Trigonal Mg4RhHg2Ag from first principles

This crystal was modelled from Mg4RhAu2Ag (R-3m) by replacing Au by Ni, then replacing Ni by Hg.

How was it computed?
Structure relaxed by r2SCAN in the program VASP. Relaxed separately: the machine-learned potential SevenNet-0.

Computing times, on virtual CPUs of a shared Intel Xeon server
Method | k-points | One run
r2SCAN (VASP) | 10×10×10 | not given
r2SCAN (GPAW) | 10×10×10 | 26 min on 8 CPUs
SCAN+rVV10 (VASP) | 10×10×10 | not given
SCAN (VASP) | 10×10×10 | not given
HSE06 (VASP) | 8×8×8 | not given
SevenNet-0 | n/a | under 1 s on 1 CPU
PBEsol+DMFT (w2dynamics) | 8×8×8 | not given
One run is the wall time to compute the 8-atom cell from scratch, at fixed geometry with those k-points, plus any analysis of its bands, orbitals and charges, which differs between methods. HSE06 (VASP) takes its exact exchange from every second k-point along each axis. DMFT's k-points and times are for primitive cells, which can have fewer atoms, and one run covers its bands and all the iterations of its loop.

The density of states is a broadened average over interpolated bands, and can be 20% or more from the value at the Fermi level itself.

Where are the atoms?
The crystal is trigonal (R-3m). Its primitive cell in fractional coordinates:
a, b, c = 4.658, 4.658, 8.099 Å; α, β, γ = 90°, 106.71°, 120°
Mg 0.2421 0.1211 0.3632
Mg 0.7579 0.8789 0.6368
Mg 0.7424 0.3712 0.1136
Mg 0.2576 0.6288 0.8864
Rh 0 0 0
Ag 0 0.5 0.5
Hg 0.5014 0.2507 0.7521
Hg 0.4986 0.7493 0.2479

What does the calculation predict?
Property | r2SCAN | SevenNet-0
Formation energy (eV/atom) | −0.291 | −0.284
Volume per atom (Å³) | 17.94 | 18.68
Bulk modulus (GPa) | n/a | 68
Density of states at E_F (states/eV per atom) | 0.32 | n/a

It has no band gap in r2SCAN. It has none in HSE06 either. Dynamical mean-field theory (PBEsol+DMFT in w2dynamics; U = 4.5 eV and J = 0.67 eV on Rh d) describes the paramagnet at 600 K. Such results depend on U and J. The paramagnet is a Fermi liquid. It has a mass enhancement of 1.0 and no large unscreened d moment.

What is known of its stability?
At 0 K, SevenNet-0 finds no imaginary vibration in a supercell of 64 atoms.